Computed properties of Sr2CdZnO2Te2 (P3m1)

This crystal was derived from Ba2CdZnO2S2 (P3m1) by replacing Ba by Sr, then replacing S by Te.

How was it computed?
Our DFT code relaxed the cell in HSE06, with our DFT code's soft PAW datasets, plane waves to 420 eV, Gaussian smearing of 0.02 eV, and energies, forces and stresses corrected to twice the k-points along each axis by r2SCAN's change. A copy was also relaxed with r2SCAN (our DFT code) and the machine-learned potential MACE-MPA-0.

Computing times, on virtual CPUs of a shared Intel Xeon server
Method | k-points | One run
HSE06 (our DFT code) | 6×6×2 | 1.7 min on 2 CPUs
r2SCAN (our DFT code) | 8×8×2 | 64 s on 1 CPU
LAK (VASP) | 8×8×2 | not given
SCAN+rVV10 (VASP) | 8×8×2 | not given
HSEsol (our DFT code) | 6×6×2 | 2.2 min on 2 CPUs
MACE-MPA-0 | n/a | under 1 s on 1 CPU
One run is the wall time to compute the 8-atom cell from scratch, at fixed geometry with those k-points, plus any analysis of its bands, orbitals and charges, which differs between methods. Semilocal runs correct the energies, forces and stresses of HSE06 (our DFT code) and HSEsol (our DFT code) for a coarse k-mesh, and a single run's time leaves them out.

Spin-orbit coupling is left out of the properties listed below, though the crystal holds Te.

Where are the atoms?
data_Sr2CdZnO2Te2
_symmetry_space_group_name_H-M 'P3m1'
_symmetry_Int_Tables_number 156
_cell_length_a 4.228
_cell_length_b 4.228
_cell_length_c 12.818
_cell_angle_alpha 90
_cell_angle_beta 90
_cell_angle_gamma 120
loop_
_atom_site_label
_atom_site_fract_x
_atom_site_fract_y
_atom_site_fract_z
O1 0 0 0.0595
O2 0 0 0.5421
Te1 0.3333 0.6667 0.293
Te2 0.6667 0.3333 0.8123
Zn1 0 0 0.2072
Cd1 0 0 0.708
Sr1 0.3333 0.6667 0.0148
Sr2 0.6667 0.3333 0.4972

What does the calculation predict?
Property | HSE06 | r2SCAN | MACE-MPA-0
Band gap (eV) | 2.18 | 1.85 | n/a
Formation energy (eV/atom) | −1.664 | −1.756 | −1.650
Volume per atom (Å³) | 24.80 | 24.70 | 25.44
Bulk modulus (GPa) | 47 | 50 | 38
Harmonic-mean electron mass (m_e) | 0.229 | 0.234 | n/a

In HSE06 the gap is direct. VdW-DF-cx in the program VASP disagrees on the band gap, giving 1.29 eV. PBEsol in our DFT code disagrees on the band gap, giving 1.30 eV.

What is known of its stability?
At 0 K, PBEsol in our DFT code finds no imaginary vibration at the zone centre.